Relaxed structures: K2LiScCl6

In K2LiScCl6, one K atom in 10 was replaced by Cs, Ba or Tl. All runs used one cell of 50 atoms, in which the atoms and the lattice relaxed.

K2LiScCl6 (I4/m), relaxed in r2SCAN:
{"group": "I4/m", "cell": {"a": 6.949, "c": 10.253}, "sites": [["Cl", "4e", 0, 0, 0.2567], ["Cl", "8h", 0.1958, 0.2988, 0.5], ["K", "4d", 0, 0.5, 0.25], ["Li", "2a", 0, 0, 0], ["Sc", "2b", 0, 0, 0.5]]}

K2LiScCl6 (I4/m), relaxed in PBEsol:
{"group": "I4/m", "cell": {"a": 6.893, "c": 10.143}, "sites": [["Cl", "4e", 0, 0, 0.256], ["Cl", "8h", 0.1957, 0.2994, 0.5], ["K", "4d", 0, 0.5, 0.25], ["Li", "2a", 0, 0, 0], ["Sc", "2b", 0, 0, 0.5]]}

K2LiScCl6 (I4/m), relaxed in r2SCAN+rVV10:
{"group": "I4/m", "cell": {"a": 6.881, "c": 10.185}, "sites": [["Cl", "4e", 0, 0, 0.2556], ["Cl", "8h", 0.1956, 0.3015, 0.5], ["K", "4d", 0, 0.5, 0.25], ["Li", "2a", 0, 0, 0], ["Sc", "2b", 0, 0, 0.5]]}

Cs substituting for K in K2LiScCl6 (I4/m), 1 in 10, relaxed in r2SCAN:
{"group": "I-4", "cell": {"a": 15.633, "c": 10.255}, "sites": [["Cl", "4e", 0, 0, 0.2434], ["Cl", "8g", 0.0193, 0.8424, 0.9976], ["Cl", "8g", 0.045, 0.3733, 0.0134], ["Cl", "8g", 0.0554, 0.3222, 0.4992], ["Cl", "8g", 0.0815, 0.8595, 0.5011], ["Cl", "8g", 0.1014, 0.7058, 0.2552], ["Cl", "8g", 0.103, 0.702, 0.7414], ["Cl", "8g", 0.2219, 0.2404, 0.001], ["Cs", "2d", 0, 0.5, 0.75], ["K", "2c", 0, 0.5, 0.25], ["K", "8g", 0.0991, 0.2013, 0.2479], ["K", "8g", 0.0999, 0.2001, 0.7494], ["Li", "2b", 0, 0, 0.5], ["Li", "8g", 0.0998, 0.7014, 0.0018], ["Sc", "2a", 0, 0, 0], ["Sc", "8g", 0.1021, 0.7022, 0.4979]]}

Cs substituting for K in K2LiScCl6 (I4/m), 1 in 10, relaxed in PBEsol:
{"group": "I-4", "cell": {"a": 15.496, "c": 10.143}, "sites": [["Cl", "4e", 0, 0, 0.2441], ["Cl", "8g", 0.0191, 0.8421, 0.9976], ["Cl", "8g", 0.0445, 0.3738, 0.013], ["Cl", "8g", 0.0558, 0.322, 0.4996], ["Cl", "8g", 0.0816, 0.8596, 0.5014], ["Cl", "8g", 0.1012, 0.7057, 0.2546], ["Cl", "8g", 0.1028, 0.7014, 0.7424], ["Cl", "8g", 0.2216, 0.2403, 0.0009], ["Cs", "2d", 0, 0.5, 0.75], ["K", "2c", 0, 0.5, 0.25], ["K", "8g", 0.099, 0.2015, 0.248], ["K", "8g", 0.1002, 0.2, 0.7493], ["Li", "2b", 0, 0, 0.5], ["Li", "8g", 0.0997, 0.7013, 0.0007], ["Sc", "2a", 0, 0, 0], ["Sc", "8g", 0.102, 0.702, 0.4981]]}

Cs substituting for K in K2LiScCl6 (I4/m), 1 in 10, relaxed in r2SCAN+rVV10:
{"group": "I-4", "cell": {"a": 15.481, "c": 10.184}, "sites": [["Cl", "4e", 0, 0, 0.2446], ["Cl", "8g", 0.0188, 0.8414, 0.9978], ["Cl", "8g", 0.0439, 0.374, 0.0134], ["Cl", "8g", 0.0566, 0.3217, 0.4996], ["Cl", "8g", 0.0822, 0.8605, 0.5011], ["Cl", "8g", 0.1014, 0.7057, 0.2544], ["Cl", "8g", 0.1029, 0.7023, 0.7428], ["Cl", "8g", 0.221, 0.2395, 0.0005], ["Cs", "2d", 0, 0.5, 0.75], ["K", "2c", 0, 0.5, 0.25], ["K", "8g", 0.0991, 0.2015, 0.248], ["K", "8g", 0.0996, 0.2001, 0.7495], ["Li", "2b", 0, 0, 0.5], ["Li", "8g", 0.0997, 0.701, 0.0009], ["Sc", "2a", 0, 0, 0], ["Sc", "8g", 0.1021, 0.7022, 0.4981]]}

Cs substituting for K in K2LiScCl6 (I4/m), 1 in 10, relaxed in HSE06:
{"group": "I-4", "cell": {"a": 15.746, "c": 10.303}, "sites": [["Cl", "4f", 0, 0.5, 0.0081], ["Cl", "8g", 0.0195, 0.3434, 0.2473], ["Cl", "8g", 0.0459, 0.8731, 0.2635], ["Cl", "8g", 0.0542, 0.8225, 0.7484], ["Cl", "8g", 0.0809, 0.3583, 0.7512], ["Cl", "8g", 0.1016, 0.2061, 0.5061], ["Cl", "8g", 0.103, 0.2014, 0.9896], ["Cl", "8g", 0.2226, 0.7414, 0.2516], ["Cs", "2a", 0, 0, 0], ["K", "2b", 0, 0, 0.5], ["K", "8g", 0.0992, 0.701, 0.498], ["K", "8g", 0.1001, 0.7004, 0.999], ["Li", "2d", 0, 0.5, 0.75], ["Li", "8g", 0.0998, 0.2023, 0.254], ["Sc", "2c", 0, 0.5, 0.25], ["Sc", "8g", 0.1021, 0.2021, 0.7478]]}

Ba substituting for K in K2LiScCl6 (I4/m), 1 in 10, spin-polarized, relaxed in r2SCAN:
{"group": "I-4", "cell": {"a": 15.559, "c": 10.266}, "sites": [["Ba", "2d", 0, 0.5, 0.75], ["Cl", "4e", 0, 0, 0.2438], ["Cl", "8g", 0.0188, 0.8408, 0.9983], ["Cl", "8g", 0.0387, 0.3841, 0.9997], ["Cl", "8g", 0.0598, 0.3193, 0.5016], ["Cl", "8g", 0.0805, 0.8588, 0.5066], ["Cl", "8g", 0.0966, 0.6911, 0.7461], ["Cl", "8g", 0.0994, 0.7003, 0.2557], ["Cl", "8g", 0.2167, 0.2413, 0.998], ["K", "2c", 0, 0.5, 0.25], ["K", "8g", 0.0989, 0.2005, 0.2486], ["K", "8g", 0.1, 0.1949, 0.7468], ["Li", "2b", 0, 0, 0.5], ["Li", "8g", 0.1018, 0.7022, 0.005], ["Sc", "2a", 0, 0, 0], ["Sc", "8g", 0.0997, 0.7005, 0.4996]]}

Ba substituting for K in K2LiScCl6 (I4/m), 1 in 10, spin-polarized, relaxed in PBEsol:
{"group": "I-4", "cell": {"a": 15.424, "c": 10.143}, "sites": [["Ba", "2d", 0, 0.5, 0.75], ["Cl", "4e", 0, 0, 0.2454], ["Cl", "8g", 0.0193, 0.8403, 0.9981], ["Cl", "8g", 0.0383, 0.3848, 0.9995], ["Cl", "8g", 0.0601, 0.3194, 0.5015], ["Cl", "8g", 0.0806, 0.8584, 0.5078], ["Cl", "8g", 0.0958, 0.6894, 0.7469], ["Cl", "8g", 0.0994, 0.6999, 0.2555], ["Cl", "8g", 0.2163, 0.2414, 0.9975], ["K", "2c", 0, 0.5, 0.25], ["K", "8g", 0.098, 0.2009, 0.2479], ["K", "8g", 0.0994, 0.1946, 0.7468], ["Li", "2b", 0, 0, 0.5], ["Li", "8g", 0.1018, 0.7022, 0.004], ["Sc", "2a", 0, 0, 0], ["Sc", "8g", 0.0994, 0.7, 0.5]]}

Ba substituting for K in K2LiScCl6 (I4/m), 1 in 10, spin-polarized, relaxed in r2SCAN+rVV10:
{"group": "I-4", "cell": {"a": 15.41, "c": 10.199}, "sites": [["Ba", "2d", 0, 0.5, 0.75], ["Cl", "4e", 0, 0, 0.2447], ["Cl", "8g", 0.0178, 0.8397, 0.9984], ["Cl", "8g", 0.0381, 0.3839, 0.9999], ["Cl", "8g", 0.0604, 0.319, 0.5021], ["Cl", "8g", 0.0812, 0.86, 0.5058], ["Cl", "8g", 0.0972, 0.6922, 0.7469], ["Cl", "8g", 0.0994, 0.7001, 0.2546], ["Cl", "8g", 0.2164, 0.2401, 0.9984], ["K", "2c", 0, 0.5, 0.25], ["K", "8g", 0.0992, 0.2006, 0.2491], ["K", "8g", 0.1002, 0.1953, 0.7472], ["Li", "2b", 0, 0, 0.5], ["Li", "8g", 0.1016, 0.7023, 0.0044], ["Sc", "2a", 0, 0, 0], ["Sc", "8g", 0.0999, 0.7008, 0.4994]]}

Ba substituting for K in K2LiScCl6 (I4/m), 1 in 10, spin-polarized, relaxed in HSE06:
{"group": "I-4", "cell": {"a": 15.669, "c": 10.302}, "sites": [["Ba", "2d", 0, 0.5, 0.75], ["Cl", "4e", 0, 0, 0.2416], ["Cl", "8g", 0.019, 0.8424, 0.998], ["Cl", "8g", 0.0395, 0.3845, 0.9993], ["Cl", "8g", 0.0595, 0.3195, 0.5007], ["Cl", "8g", 0.0797, 0.8578, 0.508], ["Cl", "8g", 0.0954, 0.6898, 0.7454], ["Cl", "8g", 0.0994, 0.7009, 0.2567], ["Cl", "8g", 0.2169, 0.2423, 0.9976], ["K", "2c", 0, 0.5, 0.25], ["K", "8g", 0.0992, 0.2013, 0.2486], ["K", "8g", 0.1008, 0.1955, 0.7456], ["Li", "2b", 0, 0, 0.5], ["Li", "8g", 0.1031, 0.7018, 0.0065], ["Sc", "2a", 0, 0, 0], ["Sc", "8g", 0.0993, 0.7002, 0.5002]]}

Tl substituting for K in K2LiScCl6 (I4/m), 1 in 10, relaxed in r2SCAN:
{"group": "I-4", "cell": {"a": 15.552, "c": 10.256}, "sites": [["Cl", "4f", 0, 0.5, 0.0067], ["Cl", "8g", 0.0187, 0.3415, 0.2494], ["Cl", "8g", 0.0419, 0.8797, 0.253], ["Cl", "8g", 0.058, 0.8193, 0.7496], ["Cl", "8g", 0.0816, 0.3589, 0.7503], ["Cl", "8g", 0.1004, 0.2012, 0.5064], ["Cl", "8g", 0.1006, 0.2002, 0.9929], ["Cl", "8g", 0.2191, 0.7411, 0.2502], ["K", "2b", 0, 0, 0.5], ["K", "8g", 0.0996, 0.7002, 0.4995], ["K", "8g", 0.0998, 0.7005, 0.9998], ["Li", "2d", 0, 0.5, 0.75], ["Li", "8g", 0.1002, 0.2002, 0.2499], ["Sc", "2c", 0, 0.5, 0.25], ["Sc", "8g", 0.1004, 0.2005, 0.7495], ["Tl", "2a", 0, 0, 0]]}

Tl substituting for K in K2LiScCl6 (I4/m), 1 in 10, relaxed in PBEsol:
{"group": "I-4", "cell": {"a": 15.411, "c": 10.149}, "sites": [["Cl", "4f", 0, 0.5, 0.0061], ["Cl", "8g", 0.0186, 0.3411, 0.2493], ["Cl", "8g", 0.0413, 0.8806, 0.2524], ["Cl", "8g", 0.0586, 0.8189, 0.7494], ["Cl", "8g", 0.0818, 0.3591, 0.7506], ["Cl", "8g", 0.1001, 0.1994, 0.9936], ["Cl", "8g", 0.1003, 0.201, 0.5058], ["Cl", "8g", 0.2186, 0.7409, 0.2501], ["K", "2b", 0, 0, 0.5], ["K", "8g", 0.0996, 0.7002, 0.4995], ["K", "8g", 0.0998, 0.7007, 0.9996], ["Li", "2d", 0, 0.5, 0.75], ["Li", "8g", 0.1002, 0.2, 0.25], ["Sc", "2c", 0, 0.5, 0.25], ["Sc", "8g", 0.1002, 0.2002, 0.7497], ["Tl", "2a", 0, 0, 0]]}

Tl substituting for K in K2LiScCl6 (I4/m), 1 in 10, relaxed in r2SCAN+rVV10:
{"group": "I-4", "cell": {"a": 15.4, "c": 10.187}, "sites": [["Cl", "4f", 0, 0.5, 0.0056], ["Cl", "8g", 0.0181, 0.3405, 0.2494], ["Cl", "8g", 0.0409, 0.8803, 0.2531], ["Cl", "8g", 0.0591, 0.8188, 0.7498], ["Cl", "8g", 0.0822, 0.3599, 0.7502], ["Cl", "8g", 0.1003, 0.2012, 0.5054], ["Cl", "8g", 0.1006, 0.2003, 0.994], ["Cl", "8g", 0.2184, 0.7401, 0.2501], ["K", "2b", 0, 0, 0.5], ["K", "8g", 0.0996, 0.7004, 0.4996], ["K", "8g", 0.0998, 0.7006, 0.9998], ["Li", "2d", 0, 0.5, 0.75], ["Li", "8g", 0.1002, 0.2002, 0.2499], ["Sc", "2c", 0, 0.5, 0.25], ["Sc", "8g", 0.1004, 0.2005, 0.7496], ["Tl", "2a", 0, 0, 0]]}

Tl substituting for K in K2LiScCl6 (I4/m), 1 in 10, relaxed in HSE06:
{"group": "I-4", "cell": {"a": 15.674, "c": 10.298}, "sites": [["Cl", "4e", 0, 0, 0.242], ["Cl", "8g", 0.0194, 0.8426, 0.9992], ["Cl", "8g", 0.0432, 0.3789, 0.0036], ["Cl", "8g", 0.0568, 0.3199, 0.4994], ["Cl", "8g", 0.0809, 0.8578, 0.5003], ["Cl", "8g", 0.1005, 0.7015, 0.2575], ["Cl", "8g", 0.1007, 0.7002, 0.7414], ["Cl", "8g", 0.2199, 0.2422, 0.0004], ["K", "2c", 0, 0.5, 0.25], ["K", "8g", 0.0995, 0.2001, 0.2494], ["K", "8g", 0.0999, 0.2005, 0.7498], ["Li", "2b", 0, 0, 0.5], ["Li", "8g", 0.1003, 0.7003, 0.0006], ["Sc", "2a", 0, 0, 0], ["Sc", "8g", 0.1004, 0.7006, 0.4994], ["Tl", "2d", 0, 0.5, 0.75]]}
